LaVNbO6 (C2)

The starting structure is that of LaTiTaO6 (C2), with Ti replaced by V, and Ta replaced by Nb.

Method
VASP relaxed the atoms and the lattice in PBE+U, with PBE PAW potentials (O, V_pv, Nb_pv, La), a 520 eV cutoff, Gaussian smearing of 0.05 eV, U = 3.25 eV on V d and 4×4×5 k-points along the computed cell's own vectors. r2SCAN was run once at that geometry, with no U, from the same starting spins. The spins are collinear and spin–orbit coupling is left out, so no moment has an orbital part. An atom's moment is the part within a sphere round it, so the atoms' moments needn't add up to the cell's. In a test, such moments on V to Ni lay typically 0.2 to 0.4 μB from measured ordered moments. In a test, a search of spin orders like the one below ended with antiparallel spins for three in four known antiferromagnets, and with parallel ones for seven in eight ferromagnets.

Computing times, on virtual CPUs of a shared server
Method | k-points | Work | Runs | Total CPU time
PBE+U (VASP) | 4×4×5 | 1 cell of 18 atoms, relaxed | 3 | 1.7 h
r2SCAN (VASP) | 4×4×5 | 1 cell of 18 atoms, fixed geometry | 1 | 51 min
A total includes any relaxation, mostly from another method's geometry, and further runs for band edges, spin states, other properties or references, whose cells and meshes can differ.

The PBE+U formation energy is against the pure elements, each relaxed by the same method but with no U on V. It includes the fitted corrections of Wang et al. (2021) that the Materials Project uses: −0.687 eV for each O and −1.700 eV for each V. In a test on known compounds, such values lay typically 0.05 eV per atom from measured enthalpies, and over 0.18 in one case of ten. It doesn't show whether the crystal is stable against other compounds.

Results
Net spin moment of the 18-atom cell: PBE+U gives 2.00 μB, r2SCAN gives 1.99 μB
Formation energy: PBE+U gives −3.188 eV/atom
Volume: PBE+U gives 13.44 Å³ per atom

In PBE+U the state given has parallel spins, and a gap at the computed k-points. Its spins started with sizes of 3 μB on V and 0.6 μB on Nb. The crystal was first relaxed from a start with parallel spins, and one other pattern of signs was then tried at that geometry. The first state is the one given. The other had antiparallel spins that cancel, and lay within 1 meV per atom of V of it, above or below. So small a difference leaves the true order open. The relaxation kept the symmetry of the atoms and their starting spins. Any distortions of under 0.02 Å were then averaged out.

Structure
The crystal is monoclinic (C2). Its 18-atom cell in JSON:
{"lattice_angstrom": [[5.6329, -4.4543, -0.0125], [5.6329, 4.4543, -0.0125], [-2.2361, 0.0, 4.827]], "species": ["O", "O", "O", "O", "O", "O", "O", "O", "O", "O", "O", "O", "V", "V", "Nb", "Nb", "La", "La"], "fractional": [[0.884, 0.413, 0.2785], [0.587, 0.116, 0.7215], [0.1177, 0.608, 0.2252], [0.392, 0.8823, 0.7748], [0.1055, 0.1849, 0.8947], [0.8151, 0.8945, 0.1053], [0.8976, 0.8249, 0.6043], [0.1751, 0.1024, 0.3957], [0.45, 0.2737, 0.2112], [0.7263, 0.55, 0.7888], [0.5569, 0.723, 0.2869], [0.277, 0.4431, 0.7131], [0.3428, 0.175, 0.7809], [0.825, 0.6572, 0.2191], [0.6451, 0.7974, 0.694], [0.2026, 0.3549, 0.306], [0.8097, 0.1903, 0.5], [0.1905, 0.8095, 0.0]]}

Spin moments in μB, in the same order of atoms:
PBE+U: −0.05 −0.05 0.00 0.00 −0.02 −0.02 0.00 0.00 0.00 0.00 0.00 0.00 1.01 1.01 0.02 0.02 0.00 0.01
r2SCAN: −0.06 −0.06 0.00 0.00 −0.02 −0.02 0.00 0.00 0.00 0.00 0.01 0.01 0.98 0.98 0.03 0.03 0.00 0.01